Relaxed structures: CuSbS2

Films of CuSbS2 with (100) faces were cut to different thicknesses. Each has the bulk's composition, and bare surfaces. The in-plane lattice was held at the bulk's, and all atoms relaxed.

CuSbS2 (Pnma), relaxed in PBEsol (VASP):
{"group": "Pnma", "cell": {"a": 6.01, "b": 3.765, "c": 14.139}, "sites": [["Cu", "4c", 0.248, 0.75, 0.6715], ["S", "4c", 0.1234, 0.75, 0.8225], ["S", "4c", 0.1251, 0.25, 0.5958], ["Sb", "4c", 0.2217, 0.25, 0.9414]]}

The (100) surface of CuSbS2 (Pnma), 6.0 Å film, relaxed in PBEsol (VASP):
16
Lattice="3.7648 0 0 0 14.1397 0 0 0 17.5274" pbc="T T F"
S 2.824 9.724 6.563
S 0.941 12.755 6.631
Sb 0.941 8.084 7.147
S 0.941 2.263 7.456
Sb 2.824 0.297 7.564
Cu 2.824 11.57 7.832
Cu 0.941 4.411 7.857
S 2.824 5.642 7.959
S 0.941 8.498 9.568
Cu 0.941 2.57 9.696
Cu 2.824 9.729 9.67
Sb 0.941 13.843 9.964
S 2.824 11.876 10.072
Sb 2.824 6.056 10.38
S 2.824 1.385 10.896
S 0.941 4.415 10.965

The (100) surface of CuSbS2 (Pnma), 9.0 Å film, relaxed in PBEsol (VASP):
24
Lattice="3.7648 0 0 0 14.1397 0 0 0 20.5329" pbc="T T F"
S 2.824 9.769 6.389
S 0.941 13.043 6.595
Sb 0.941 8.199 7.092
Cu 2.824 11.713 7.444
S 0.941 2.283 7.67
Sb 2.824 0.389 7.789
Cu 0.941 4.448 7.902
S 2.824 5.677 7.859
S 0.941 8.533 9.552
S 2.824 11.616 9.687
Cu 0.941 2.46 9.938
Sb 2.824 6.269 10.258
Sb 0.941 13.339 10.275
Cu 2.824 9.53 10.595
S 0.941 4.546 10.846
S 2.824 1.463 10.981
Cu 2.824 11.518 12.631
Sb 0.941 7.459 12.744
S 0.941 12.747 12.674
S 2.824 9.352 12.862
Cu 0.941 4.643 13.089
Sb 2.824 1.129 13.441
S 2.824 5.973 13.937
S 0.941 2.699 14.144

The (100) surface of CuSbS2 (Pnma), 12.0 Å film, relaxed in PBEsol (VASP):
32
Lattice="3.7648 0 0 0 14.1397 0 0 0 23.5384" pbc="T T F"
S 2.824 9.658 6.386
S 0.941 13.029 6.498
Sb 0.941 8.066 7.048
Cu 2.824 11.677 7.324
Sb 2.824 0.352 7.74
S 0.941 2.252 7.692
Cu 0.941 4.407 8
S 2.824 5.64 8.015
S 0.941 8.434 9.507
S 2.824 11.571 9.575
Cu 0.941 2.475 9.972
Sb 0.941 13.237 10.209
Cu 2.824 9.46 10.324
Sb 2.824 6.265 10.402
S 2.824 1.408 10.903
S 0.941 4.553 10.964
S 2.824 9.587 12.575
S 0.941 12.731 12.636
Sb 0.941 7.875 13.136
Cu 0.941 4.68 13.215
Sb 2.824 0.903 13.329
Cu 2.824 11.665 13.567
S 0.941 2.569 13.963
S 2.824 5.706 14.032
S 0.941 8.5 15.523
Cu 2.824 9.733 15.539
S 2.824 11.888 15.847
Sb 0.941 13.788 15.798
Cu 0.941 2.463 16.215
Sb 2.824 6.074 16.49
S 2.824 1.111 17.04
S 0.941 4.482 17.153

The (100) surface of CuSbS2 (Pnma), 15.0 Å film, relaxed in PBEsol (VASP):
40
Lattice="3.7648 0 0 0 14.1397 0 0 0 26.5438" pbc="T T F"
S 2.824 9.695 6.371
S 0.941 13.053 6.509
Sb 0.941 8.097 7.021
Cu 2.824 11.695 7.345
Sb 2.824 0.381 7.737
S 0.941 2.28 7.738
Cu 0.941 4.439 7.995
S 2.824 5.668 7.998
S 0.941 8.464 9.473
S 2.824 11.619 9.592
Cu 0.941 2.476 10.017
Sb 0.941 13.317 10.176
Cu 2.824 9.477 10.285
Sb 2.824 6.281 10.385
S 2.824 1.414 10.967
S 0.941 4.57 10.961
S 2.824 9.633 12.531
S 0.941 12.826 12.613
Sb 0.941 7.973 13.142
Cu 0.941 4.669 13.214
Cu 2.824 11.738 13.33
Sb 2.824 0.903 13.401
S 2.824 5.756 13.931
S 0.941 2.564 14.013
S 0.941 8.484 15.577
S 2.824 11.64 15.583
Sb 0.941 13.35 16.159
Cu 0.941 2.407 16.259
Sb 2.824 6.247 16.368
Cu 2.824 9.546 16.527
S 0.941 4.549 16.951
S 2.824 1.394 17.071
Cu 2.824 11.509 18.548
S 0.941 12.738 18.546
Sb 0.941 7.451 18.807
S 2.824 9.35 18.806
Cu 0.941 4.625 19.199
Sb 2.824 1.027 19.523
S 2.824 5.984 20.035
S 0.941 2.625 20.173
